Relaxed structures: Cu2SiSe3

In Cu2SiSe3, a fraction x of the Se atoms was replaced by Te. Every composition used one cell of 12 atoms with 6 of these sites, and the atoms and the lattice relaxed.

Cu4Si2TeSe5 (P1), relaxed in PBEsol (VASP):
12
Lattice="3.373 -5.88 -0.0035 3.3809 5.8844 -0.0017 -2.1494 -0.0004 6.3832" pbc="T T T"
Cu 3.317 -4.773 0.05
Cu 3.236 2.759 0.022
Se 3.406 -0.931 2.283
Se -0.004 1.041 2.428
Se 3.376 2.848 2.372
Si 2.201 1.007 3.049
Cu 2.328 4.878 3.056
Cu 2.253 -2.852 3.173
Se 2.312 0.94 5.481
Se 2.258 -2.878 5.552
Te -1.201 -1.017 5.568
Si 1.176 -1 6.25

Cu4Si2TeSe5 (P1), relaxed in r2SCAN (VASP):
12
Lattice="3.3898 -5.9254 0.0046 3.4032 5.933 0.0072 -2.1457 -0.001 6.4058" pbc="T T T"
Cu 3.335 -4.804 0.047
Cu 3.262 2.803 0.035
Se 3.418 -0.925 2.286
Se 0.031 1.04 2.443
Se 3.393 2.838 2.406
Si 2.219 1.009 3.066
Cu 2.354 4.909 3.071
Cu 2.277 -2.889 3.199
Se 2.321 0.937 5.495
Se 2.274 -2.869 5.6
Te -1.177 -1.015 5.592
Si 1.193 -0.998 6.278

Cu4Si2Te3Se3 (P1), relaxed in PBEsol (VASP):
12
Lattice="3.4598 -6.0035 0.0096 3.4819 6.0161 -0.0203 -2.2143 -0.0201 6.5616" pbc="T T T"
Cu 3.271 2.961 0.076
Se 3.475 -1.003 2.347
Te -0.083 1.036 2.449
Se 3.462 2.913 2.431
Si 2.342 1.004 3.077
Cu 2.31 4.875 3.163
Cu 2.23 -2.85 3.296
Se 2.35 -2.935 5.682
Te -1.195 -1.073 5.722
Te 2.413 1.011 5.684
Cu 1.332 -4.886 6.521
Si 1.188 -1.125 6.466

Cu4Si2Te3Se3 (P1), relaxed in r2SCAN (VASP):
12
Lattice="3.4838 -6.053 0.019 3.5032 6.0641 -0.0181 -2.2178 -0.0236 6.5946" pbc="T T T"
Cu 3.3 2.996 0.074
Se 3.489 -0.996 2.352
Te -0.059 1.038 2.462
Se 3.477 2.902 2.455
Si 2.36 1.006 3.093
Cu 2.343 4.907 3.18
Cu 2.257 -2.893 3.328
Se 2.359 -2.935 5.744
Te 2.428 1.005 5.705
Te -1.173 -1.078 5.758
Si 1.203 -1.128 6.505
Cu 1.342 -4.93 6.557

Cu4Si2Te5Se (P1), relaxed in PBEsol (VASP):
12
Lattice="3.5381 -6.1743 -0.0068 3.5636 6.1887 -0.0245 -2.2847 -0.0141 6.7225" pbc="T T T"
Cu 3.56 -5.122 -0.001
Se 3.54 -0.997 2.411
Te -0.098 1.059 2.521
Te 3.527 3.064 2.459
Si 2.34 0.953 3.19
Cu 2.377 -2.916 3.263
Cu 2.295 5.134 3.286
Te 2.382 -3.076 5.792
Te 2.45 1.008 5.819
Te -1.23 -1.079 5.869
Si 1.155 -1.07 6.667
Cu 1.193 3.021 6.674

Cu4Si2Te5Se (P1), relaxed in r2SCAN (VASP):
12
Lattice="3.5631 -6.2247 0.0032 3.5863 6.2379 -0.0217 -2.2878 -0.0177 6.7591" pbc="T T T"
Se 3.551 -0.993 2.415
Te -0.073 1.055 2.536
Te 3.549 3.058 2.485
Si 2.358 0.952 3.205
Cu 2.401 -2.963 3.297
Cu 2.331 5.161 3.31
Te 2.463 1.006 5.844
Te 2.403 -3.078 5.852
Te -1.209 -1.08 5.914
Si 1.171 -1.072 6.707
Cu 1.216 3.055 6.717
Cu 1.288 -5.171 6.759
